Tetragonal Mg6InAl from first principles

Mg6InAl was built from Mg6GaAl (P4/mmm) by replacing Ga by In.

How was it computed?
We optimised the atoms and lattice with plane-wave r2SCAN in our DFT code, keeping the symmetry. For comparison we relaxed it with PBEsol (our DFT code) and the machine-learned potential PET-MAD-S 1.6.

Computing times, on virtual CPUs of a shared Intel Xeon server
Method | k-points | One run
r2SCAN (our DFT code) | 9×9×5 | 67 s on 1 CPU
PBEsol (our DFT code) | 9×9×5 | 34 s on 1 CPU
r2SCAN+SOC (our DFT code) | 9×9×5 | 2 min on 1 CPU
mBEEF (VASP) | 9×9×5 | not given
M06-SX (VASP) | 8×8×4 | not given
HSE06 (our DFT code) | 7×7×4 | 72 s on 4 CPUs
PET-MAD-S 1.6 | n/a | under 1 s on 1 CPU
One run is the wall time to compute the 8-atom cell from scratch, at fixed geometry with those k-points, plus any analysis of its bands, orbitals and charges, which differs between methods. M06-SX (VASP) takes its exact exchange from every second k-point along each axis.

The resistivity is only the part that phonons cause in a perfect, ordered crystal, by the Boltzmann equation with harmonic phonons and no thermal expansion. In tests, half of 74 compounds measured 1.1 to 2 times r2SCAN's value, or 1.2 to 2.1 times PBEsol's, in part from their defects. A quarter measured more, carbides often several times as much, and a few about a third less than was computed. The mean over directions is the inverse of the mean conductivity, and is near a polycrystal's value.

What does the calculation predict?
Method | Formation energy (eV/atom) | Volume per atom (Å³) | Resistivity from phonons at 300 K (mean over directions), in μΩ cm | Bulk modulus (GPa)
r2SCAN | −0.047 | 21.46 | 6.31 | n/a
PBEsol | −0.045 | 21.37 | 5.99 | 44
PET-MAD-S 1.6 | −0.063 | 21.40 | n/a | 44

It has no band gap in r2SCAN. It has none in M06-SX or HSE06 either.

What is known of its stability?
At 0 K, r2SCAN finds no imaginary vibration in a supercell of 144 atoms.

Where are the atoms?
data_Mg6InAl
_symmetry_space_group_name_H-M 'P4/mmm'
_symmetry_Int_Tables_number 123
_cell_length_a 4.409
_cell_length_b 4.409
_cell_length_c 8.831
_cell_angle_alpha 90
_cell_angle_beta 90
_cell_angle_gamma 90
loop_
_atom_site_label
_atom_site_fract_x
_atom_site_fract_y
_atom_site_fract_z
Mg1 0 0 0
Mg2 0 0 0.5
Mg3 0 0.5 0.2573
Al1 0.5 0.5 0.5
In1 0.5 0.5 0